Relaxed structures: CoNi2Si6

Hydrostatic pressure was applied to CoNi2Si6. The atoms and the lattice relaxed at each pressure.

CoNi2Si6 (I4/mmm), at 1.5 GPa, relaxed in PBEsol (VASP):
{"group": "I4/mmm", "cell": {"a": 3.774, "c": 15.944}, "sites": [["Co", "2b", 0, 0, 0.5], ["Ni", "4e", 0, 0, 0.1675], ["Si", "4d", 0, 0.5, 0.25], ["Si", "8g", 0, 0.5, 0.0816]]}

CoNi2Si6 (I4/mmm), at 3 GPa, relaxed in PBEsol (VASP):
{"group": "I4/mmm", "cell": {"a": 3.764, "c": 15.905}, "sites": [["Co", "2b", 0, 0, 0.5], ["Ni", "4e", 0, 0, 0.1675], ["Si", "4d", 0, 0.5, 0.25], ["Si", "8g", 0, 0.5, 0.0816]]}

CoNi2Si6 (I4/mmm), at 4.5 GPa, relaxed in PBEsol (VASP):
{"group": "I4/mmm", "cell": {"a": 3.754, "c": 15.866}, "sites": [["Co", "2b", 0, 0, 0.5], ["Ni", "4e", 0, 0, 0.1675], ["Si", "4d", 0, 0.5, 0.25], ["Si", "8g", 0, 0.5, 0.0816]]}

CoNi2Si6 (I4/mmm), at 6 GPa, relaxed in PBEsol (VASP):
{"group": "I4/mmm", "cell": {"a": 3.744, "c": 15.83}, "sites": [["Co", "2b", 0, 0, 0.5], ["Ni", "4e", 0, 0, 0.1675], ["Si", "4d", 0, 0.5, 0.25], ["Si", "8g", 0, 0.5, 0.0816]]}
